Tetragonal TaNbAgNi from first principles

This crystal was modelled from TaNbPdNi (P4mm) by replacing Pd by Ag.

Method
r2SCAN: meta-GGA DFT (our DFT code), gave the structure
PBEsol: plane-wave DFT (our DFT code), relaxed for itself

Computing times, on virtual CPUs of a shared AMD EPYC server
Method | k-points | One run
r2SCAN (our DFT code) | 11×11×6 | 47 s on 1 CPU
PBEsol (our DFT code) | 11×11×6 | 32 s on 1 CPU
OFR2 (VASP) | 11×11×6 | not given
rSCAN (VASP) | 11×11×6 | not given
HSE06 (our DFT code) | 9×9×5 | 64 s on 2 CPUs
HISS+SOC (our DFT code) | 9×9×5 | 2.4 min on 8 CPUs
RPA@r2SCAN (VASP) | n/a | not given
One run is the wall time to compute the 4-atom cell from scratch, at fixed geometry with those k-points, plus any analysis of its bands, orbitals and charges, which differs between methods. The RPA's time for a cell covers about twenty starts of its program, on the primitive cell and several k-meshes, which count as one run.

The properties listed below are for a state with no moment on Ni. The plasma energy is the unscreened one, from the bands' slopes on the Fermi surface, which was sampled on a fine grid of its own, and not on the k-mesh. It is not the plasmon's energy, which is shifted by transitions between bands. Among metals that have been measured, Drude fits to optical data mostly come within 10% of such values for simple and noble metals. They are up to about 40% lower for transition metals and their compounds, and lower still for strongly correlated ones. The mean over directions is a root mean square. Spin-orbit coupling can matter with Ta: in tests on metals with 5d elements, it lowered the plasma energy by 5% typically and 17% at most. The product ρλ of resistivity and mean free path follows from the Fermi surface alone, which was sampled on a fine grid of its own, and not on the k-mesh. It assumes one mean free path λ for all electrons, and gives neither ρ nor λ by itself. The smaller it is, the less resistivity a thin film's or wire's surfaces add. As a guide to real films it is rough: among metals that have been measured, fits to resistivity against thickness match it for some, and are larger for most, at times tenfold. The mean over directions is a harmonic one, and can be far from the value in any one direction: here the values in the basal plane and along c differ by a factor of up to 1.6. Spin-orbit coupling can matter with Ta: in tests on W and Pt, it raised ρλ by 10 to 25%.

Structure
The crystal is tetragonal, P4mm (No. 99), with a = 3.158 Å, c = 6.430 Å. Its sites are Ni 1b (1/2, 1/2, 0.803); Nb 1b (1/2, 1/2, 0.286); Ag 1a (0, 0, 0.561); Ta 1a (0, 0, 0.995).

Stability
At 0 K, PBEsol finds it unstable against strain. In r2SCAN it is unstable against its elements. The RPA's numerical error is about 5 meV per atom in a crystal with a clear gap and 15 in one without, or at times three times that, so it doesn't resolve smaller differences. Its formation energies count from magnetic elements whose own energies can be 0.1 to 0.2 eV per atom off. In RPA@r2SCAN (VASP), at the r2SCAN geometry, this crystal's formation energy from the elements is 0.105 eV/atom.

Properties
Method | Formation energy (eV/atom) | Volume per atom (Å³) | Drude plasma energy (mean over directions), in eV | Resistivity times mean free path, ρλ (mean over directions), in 10⁻¹⁶ Ω m²
r2SCAN | 0.099 | 16.03 | 3.67 | 13.6
PBEsol | 0.068 | 15.69 | 3.57 | 13.7

It has no band gap in r2SCAN, and the states at the Fermi level are mainly Nb d and Ta d. It has none in HSE06 or HISS+SOC either.